Relaxed structures: Ca2CuO3

In Ca2CuO3, one O atom in 15 (next to 2 Cu) was replaced by F or S. All runs used one cell of 30 atoms, in which the atoms and the lattice relaxed.

F substituting for O (next to 2 Cu) in Ca2CuO3 (Immm), 1 in 15, relaxed in r2SCAN:
{"group": "C2/m", "cell": {"a": 10.455, "b": 12.11, "c": 7.531, "beta": 127.94}, "sites": [["Ca", "4h", 0, 0.352, 0.5], ["Ca", "8j", 0.0993, 0.1524, 0.8955], ["Ca", "8j", 0.2009, 0.3508, 0.2999], ["Cu", "2c", 0, 0, 0.5], ["Cu", "4i", 0.1049, 0.5, 0.9044], ["Cu", "4i", 0.2101, 0, 0.3165], ["F", "2a", 0, 0, 0], ["O", "4h", 0, 0.1632, 0.5], ["O", "4i", 0.0921, 0.5, 0.3859], ["O", "4i", 0.1958, 0, 0.8023], ["O", "8j", 0.1029, 0.3399, 0.9038], ["O", "8j", 0.1964, 0.1596, 0.2955]]}

F substituting for O (next to 2 Cu) in Ca2CuO3 (Immm), 1 in 15, relaxed in PBEsol:
{"group": "C2/m", "cell": {"a": 10.412, "b": 12.011, "c": 7.503, "beta": 127.83}, "sites": [["Ca", "4h", 0, 0.3522, 0.5], ["Ca", "8j", 0.0994, 0.1523, 0.8954], ["Ca", "8j", 0.2008, 0.3509, 0.2998], ["Cu", "2c", 0, 0, 0.5], ["Cu", "4i", 0.1051, 0.5, 0.9044], ["Cu", "4i", 0.2101, 0, 0.3165], ["F", "2a", 0, 0, 0], ["O", "4h", 0, 0.1632, 0.5], ["O", "4i", 0.0922, 0.5, 0.3862], ["O", "4i", 0.1958, 0, 0.8017], ["O", "8j", 0.1031, 0.3394, 0.9039], ["O", "8j", 0.1965, 0.1597, 0.2957]]}

F substituting for O (next to 2 Cu) in Ca2CuO3 (Immm), 1 in 15, relaxed in HSE06:
{"group": "C2/m", "cell": {"a": 10.496, "b": 12.078, "c": 7.563, "beta": 127.71}, "sites": [["Ca", "4h", 0, 0.3521, 0.5], ["Ca", "8j", 0.0974, 0.1526, 0.8944], ["Ca", "8j", 0.2043, 0.3506, 0.3042], ["Cu", "2c", 0, 0, 0.5], ["Cu", "4i", 0.1061, 0.5, 0.906], ["Cu", "4i", 0.2121, 0, 0.3199], ["F", "2a", 0, 0, 0], ["O", "4h", 0, 0.1639, 0.5], ["O", "4i", 0.0864, 0.5, 0.3769], ["O", "4i", 0.1988, 0, 0.8087], ["O", "8j", 0.1045, 0.342, 0.9057], ["O", "8j", 0.1973, 0.1609, 0.2971]]}

S substituting for O (next to 2 Cu) in Ca2CuO3 (Immm), 1 in 15, relaxed in r2SCAN:
{"group": "C2/m", "cell": {"a": 10.497, "b": 12.115, "c": 8.029, "beta": 129.16}, "sites": [["Ca", "4h", 0, 0.355, 0.5], ["Ca", "8j", 0.0941, 0.1557, 0.861], ["Ca", "8j", 0.1935, 0.3493, 0.2992], ["Cu", "2c", 0, 0, 0.5], ["Cu", "4i", 0.1095, 0.5, 0.9143], ["Cu", "4i", 0.2138, 0, 0.3361], ["O", "4h", 0, 0.1628, 0.5], ["O", "4i", 0.0796, 0.5, 0.3784], ["O", "4i", 0.2036, 0, 0.7878], ["O", "8j", 0.1077, 0.3398, 0.9117], ["O", "8j", 0.2124, 0.1587, 0.3405], ["S", "2a", 0, 0, 0]]}

S substituting for O (next to 2 Cu) in Ca2CuO3 (Immm), 1 in 15, relaxed in PBEsol:
{"group": "C2/m", "cell": {"a": 10.443, "b": 12.019, "c": 8.006, "beta": 129.12}, "sites": [["Ca", "4h", 0, 0.3551, 0.5], ["Ca", "8j", 0.094, 0.1556, 0.8606], ["Ca", "8j", 0.1934, 0.3494, 0.2995], ["Cu", "2c", 0, 0, 0.5], ["Cu", "4i", 0.1096, 0.5, 0.9141], ["Cu", "4i", 0.2127, 0, 0.336], ["O", "4h", 0, 0.163, 0.5], ["O", "4i", 0.0796, 0.5, 0.3789], ["O", "4i", 0.2038, 0, 0.7879], ["O", "8j", 0.1076, 0.3396, 0.9112], ["O", "8j", 0.2117, 0.159, 0.3404], ["S", "2a", 0, 0, 0]]}

S substituting for O (next to 2 Cu) in Ca2CuO3 (Immm), 1 in 15, relaxed in HSE06:
{"group": "C2/m", "cell": {"a": 10.492, "b": 12.089, "c": 8.152, "beta": 129.33}, "sites": [["Ca", "4h", 0, 0.3555, 0.5], ["Ca", "8j", 0.0924, 0.1558, 0.8558], ["Ca", "8j", 0.1935, 0.3489, 0.3006], ["Cu", "2c", 0, 0, 0.5], ["Cu", "4i", 0.1106, 0.5, 0.9149], ["Cu", "4i", 0.2134, 0, 0.3379], ["O", "4h", 0, 0.1637, 0.5], ["O", "4i", 0.0768, 0.5, 0.3759], ["O", "4i", 0.2055, 0, 0.7892], ["O", "8j", 0.1085, 0.3399, 0.9129], ["O", "8j", 0.2119, 0.1578, 0.3441], ["S", "2a", 0, 0, 0]]}
